Relaxed structures: BaCoNiAs2

Films of BaCoNiAs2 with (100) faces were cut to different thicknesses. Each has the bulk's composition, and bare surfaces. The in-plane lattice was held at the bulk's, and all atoms relaxed.

BaCoNiAs2 (I-4m2), spin-polarized, relaxed in PBE (Quantum ESPRESSO):
{"group": "I-4m2", "cell": {"a": 4.024, "c": 12.486}, "sites": [["As", "4e", 0, 0, 0.3489], ["Ba", "2a", 0, 0, 0], ["Co", "2c", 0, 0.5, 0.25], ["Ni", "2d", 0, 0.5, 0.75]]}

The (100) surface of BaCoNiAs2 (I-4m2), 4.0 Å film, spin-polarized, relaxed in PBE (Quantum ESPRESSO):
10
Lattice="4.0242 0 0 0 12.4851 0 0 0 15.0183" pbc="T T F"
As 2.012 2.478 5.927
As 2.012 10.036 6.099
Co 0 3.161 6.711
Ni 0 9.288 6.846
Ba 0 0.007 7.346
Ba 2.012 6.249 7.672
Ni 2.012 3.045 8.172
Co 2.012 9.404 8.307
As 0 3.793 8.92
As 0 8.721 9.092

The (100) surface of BaCoNiAs2 (I-4m2), 6.1 Å film, spin-polarized, relaxed in PBE (Quantum ESPRESSO):
15
Lattice="4.0242 0 0 0 12.4851 0 0 0 17.0365" pbc="T T F"
As 2.012 2.424 6.248
Ba 2.012 5.955 6.265
As 2.012 10.385 6.646
Co 0 3.256 6.744
Ni 0 9.36 6.935
Ba 0 0.051 8.518
Ni 2.012 3.281 8.518
As 0 4.607 8.518
As 0 7.716 8.518
Co 2.012 8.983 8.518
Ni 0 9.36 10.102
Co 0 3.256 10.292
As 2.012 10.385 10.391
As 2.012 2.424 10.789
Ba 2.012 5.955 10.771

The (100) surface of BaCoNiAs2 (I-4m2), 8.1 Å film, spin-polarized, relaxed in PBE (Quantum ESPRESSO):
20
Lattice="4.0242 0 0 0 12.4851 0 0 0 19.0548" pbc="T T F"
As 2.012 2.692 6.307
As 2.012 10.015 6.404
Ba 2.012 6.138 6.583
Ni 0 9.091 6.924
Co 0 3.466 6.979
Ba 0 0.041 7.678
Co 2.012 9.078 8.576
Ni 2.012 3.281 8.658
As 0 7.814 8.818
As 0 4.567 8.952
As 2.012 10.809 10.103
As 2.012 1.572 10.237
Ni 0 9.523 10.397
Co 0 2.835 10.479
Ba 2.012 6.284 11.377
Ni 2.012 2.848 12.131
Co 2.012 9.708 12.076
Ba 0 12.381 12.472
As 0 3.773 12.651
As 0 8.934 12.748
